Relaxed structures: AgTl2CrCl6

One point defect at a time was put into AgTl2CrCl6: Cl interstitial; Cr interstitial. The perfect cell has 30 atoms. Its lattice was held, and the atoms relaxed.

AgTl2CrCl6 (C2/m), spin-polarized, relaxed in r2SCAN:
{"group": "C2/m", "cell": {"a": 12.186, "b": 7.028, "c": 7.214, "beta": 125.6}, "sites": [["Ag", "2a", 0, 0, 0], ["Cl", "4i", 0.2343, 0.5, 0.7898], ["Cl", "8j", 0.0306, 0.2631, 0.3012], ["Cr", "2d", 0, 0.5, 0.5], ["Tl", "4i", 0.2486, 0, 0.7444]]}

A neutral Cl interstitial in AgTl2CrCl6 (C2/m), 30-atom cell, spin-polarized, relaxed in r2SCAN:
31
Lattice="-4.2143 0 5.8552 7.9713 0 5.8854 6.0928 10.5417 0.0151" pbc="T T T"
Tl 2.109 3.996 1.455
Cl 4.962 5.982 1.998
Cl -0.179 1.931 2.179
Cl 4.663 9.251 2.292
Cr 9.717 10.27 3.21
Cr 3.688 7.434 3.304
Cl 6.493 3.019 3.98
Cl 2.518 1.516 4.276
Ag 4.139 3.526 4.438
Cl 2.715 5.584 4.423
Cl 2.375 8.828 4.631
Cl 8.556 8.785 4.564
Cl -0.125 3.827 4.796
Tl 5.884 10.447 4.834
Cl 5.403 7.418 4.94
Cl 11.37 10.336 4.93
Ag 6.659 5.236 5.21
Ag 7.319 1.141 5.684
Tl 2.053 3.567 6.88
Cl 4.875 2.929 7.24
Cl 3.87 10.071 7.441
Cl 0.43 1.241 7.591
Cl 10.002 7.29 7.569
Cl 7.209 5.193 7.738
Tl 3.854 7.097 7.703
Tl 9.578 10.309 7.71
Cl 6.699 8.585 8.029
Cr 6.291 3.449 9.018
Cl 4.958 5.109 10.095
Cl 5.409 1.718 10.354
Tl 7.622 7.131 10.672

A neutral Cl interstitial in AgTl2CrCl6 (C2/m), 30-atom cell, spin-polarized, relaxed in PBEsol:
31
Lattice="-4.155 0 5.8022 7.8022 0 5.7912 5.9786 10.3377 -0.0055" pbc="T T T"
Tl 2.083 3.909 1.411
Cl 4.85 5.905 1.875
Cl -0.162 1.894 2.177
Cl 4.544 9.095 2.244
Cr 3.593 7.289 3.209
Cr 9.546 10.066 3.164
Cl 6.336 2.977 3.893
Cl 2.482 1.458 4.274
Cl 2.6 5.462 4.271
Ag 4.029 3.483 4.42
Cl 8.444 8.544 4.456
Cl 2.312 8.636 4.555
Cl -0.151 3.724 4.763
Cl 5.28 7.216 4.82
Tl 5.779 10.225 4.838
Cl 11.18 10.113 4.853
Ag 6.52 5.096 5.185
Ag 7.142 1.183 5.635
Tl 1.999 3.516 6.795
Cl 4.776 2.857 7.118
Cl 9.766 7.172 7.402
Cl 3.758 9.879 7.38
Cl 0.367 1.268 7.561
Tl 3.791 6.95 7.583
Tl 9.414 10.166 7.643
Cl 7.055 5.103 7.652
Cl 6.581 8.451 7.881
Cr 6.133 3.374 8.898
Cl 4.826 5.011 9.949
Cl 5.221 1.672 10.162
Tl 7.403 6.996 10.523

A neutral Cr interstitial in AgTl2CrCl6 (C2/m), 30-atom cell, spin-polarized, relaxed in r2SCAN:
{"group": "P-1", "cell": {"a": 7.214, "b": 9.909, "c": 12.176, "alpha": 113.78, "beta": 106.94, "gamma": 90.69}, "sites": [["Ag", "1e", 0.5, 0.5, 0], ["Ag", "2i", 0.1451, 0.1452, 0.3187], ["Cl", "2i", 0.0128, 0.699, 0.4886], ["Cl", "2i", 0.1457, 0.444, 0.8383], ["Cl", "2i", 0.146, 0.9187, 0.364], ["Cl", "2i", 0.1639, 0.8964, 0.8669], ["Cl", "2i", 0.2218, 0.4099, 0.3187], ["Cl", "2i", 0.3326, 0.6258, 0.185], ["Cl", "2i", 0.4018, 0.0553, 0.1796], ["Cl", "2i", 0.4361, 0.2395, 0.0028], ["Cl", "2i", 0.4994, 0.735, 0.4988], ["Cr", "1d", 0.5, 0, 0], ["Cr", "1h", 0.5, 0.5, 0.5], ["Cr", "2i", 0.1665, 0.6646, 0.3337], ["Tl", "2i", 0.0221, 0.7582, 0.031], ["Tl", "2i", 0.3001, 0.6111, 0.7107], ["Tl", "2i", 0.3144, 0.1049, 0.6742]]}

A neutral Cr interstitial in AgTl2CrCl6 (C2/m), 30-atom cell, spin-polarized, relaxed in PBEsol:
{"group": "P-1", "cell": {"a": 7.137, "b": 9.717, "c": 11.942, "alpha": 113.69, "beta": 106.97, "gamma": 90.98}, "sites": [["Ag", "1e", 0.5, 0.5, 0], ["Ag", "2i", 0.1424, 0.1414, 0.3181], ["Cl", "2i", 0.0121, 0.7009, 0.4922], ["Cl", "2i", 0.1369, 0.4412, 0.8351], ["Cl", "2i", 0.1547, 0.9162, 0.3673], ["Cl", "2i", 0.1674, 0.8908, 0.865], ["Cl", "2i", 0.2179, 0.4104, 0.3201], ["Cl", "2i", 0.339, 0.6224, 0.1838], ["Cl", "2i", 0.3972, 0.0551, 0.1812], ["Cl", "2i", 0.4306, 0.2385, 0.0009], ["Cl", "2i", 0.4942, 0.7363, 0.4984], ["Cr", "1d", 0.5, 0, 0], ["Cr", "1h", 0.5, 0.5, 0.5], ["Cr", "2i", 0.1699, 0.6624, 0.3351], ["Tl", "2i", 0.0298, 0.7615, 0.0359], ["Tl", "2i", 0.3016, 0.6076, 0.7064], ["Tl", "2i", 0.3116, 0.1069, 0.6804]]}
